Relaxed structures: Cs4MgAs2Cl12

Biaxial strain was applied to Cs4MgAs2Cl12 in the (10-10) plane. Positive strain is tensile. Indices refer to the conventional cell of the ordered crystal (R-3m). The atoms and the rest of the lattice relaxed, so that the only stress is the imposed one.

Cs4MgAs2Cl12 (R-3m), -0.5% biaxial strain in the (10-10) plane, relaxed in PBEsol (VASP):
{"group": "C2/m", "cell": {"a": 12.686, "b": 7.264, "c": 12.52, "beta": 109.76}, "sites": [["As", "4i", 0.2456, 0.5, 0.2384], ["Cl", "4i", 0.1202, 0.5, 0.3775], ["Cl", "4i", 0.1374, 0, 0.8699], ["Cl", "8j", 0.1215, 0.2576, 0.6225], ["Cl", "8j", 0.133, 0.2683, 0.1302], ["Cs", "4i", 0.1221, 0.5, 0.8671], ["Cs", "4i", 0.1274, 0, 0.3821], ["Mg", "2d", 0, 0.5, 0.5]]}

Cs4MgAs2Cl12 (R-3m), +0.5% biaxial strain in the (10-10) plane, relaxed in PBEsol (VASP):
{"group": "C2/m", "cell": {"a": 12.607, "b": 7.337, "c": 12.621, "beta": 109.45}, "sites": [["As", "4i", 0.2468, 0.5, 0.2395], ["Cl", "4i", 0.1207, 0.5, 0.378], ["Cl", "4i", 0.135, 0, 0.8679], ["Cl", "8j", 0.1214, 0.2587, 0.6221], ["Cl", "8j", 0.134, 0.2711, 0.1321], ["Cs", "4i", 0.1224, 0.5, 0.8661], ["Cs", "4i", 0.1278, 0, 0.3837], ["Mg", "2d", 0, 0.5, 0.5]]}

Cs4MgAs2Cl12 (R-3m), +1% biaxial strain in the (10-10) plane, relaxed in PBEsol (VASP):
{"group": "C2/m", "cell": {"a": 12.57, "b": 7.374, "c": 12.673, "beta": 109.32}, "sites": [["As", "4i", 0.2474, 0.5, 0.2401], ["Cl", "4i", 0.1209, 0.5, 0.3783], ["Cl", "4i", 0.1339, 0, 0.8667], ["Cl", "8j", 0.1214, 0.2592, 0.6219], ["Cl", "8j", 0.1345, 0.2725, 0.1331], ["Cs", "4i", 0.1226, 0.5, 0.8654], ["Cs", "4i", 0.1279, 0, 0.3846], ["Mg", "2d", 0, 0.5, 0.5]]}

Cs4MgAs2Cl12 (R-3m), +1% biaxial strain in the (10-10) plane, other dimensions held, relaxed in PBEsol (VASP):
{"group": "C2/m", "cell": {"a": 12.645, "b": 7.374, "c": 12.681, "beta": 109.41}, "sites": [["As", "4i", 0.2472, 0.5, 0.2404], ["Cl", "4i", 0.1205, 0.5, 0.3783], ["Cl", "4i", 0.135, 0, 0.8664], ["Cl", "8j", 0.1212, 0.2592, 0.6218], ["Cl", "8j", 0.1349, 0.2726, 0.1334], ["Cs", "4i", 0.1222, 0.5, 0.865], ["Cs", "4i", 0.1281, 0, 0.385], ["Mg", "2d", 0, 0.5, 0.5]]}
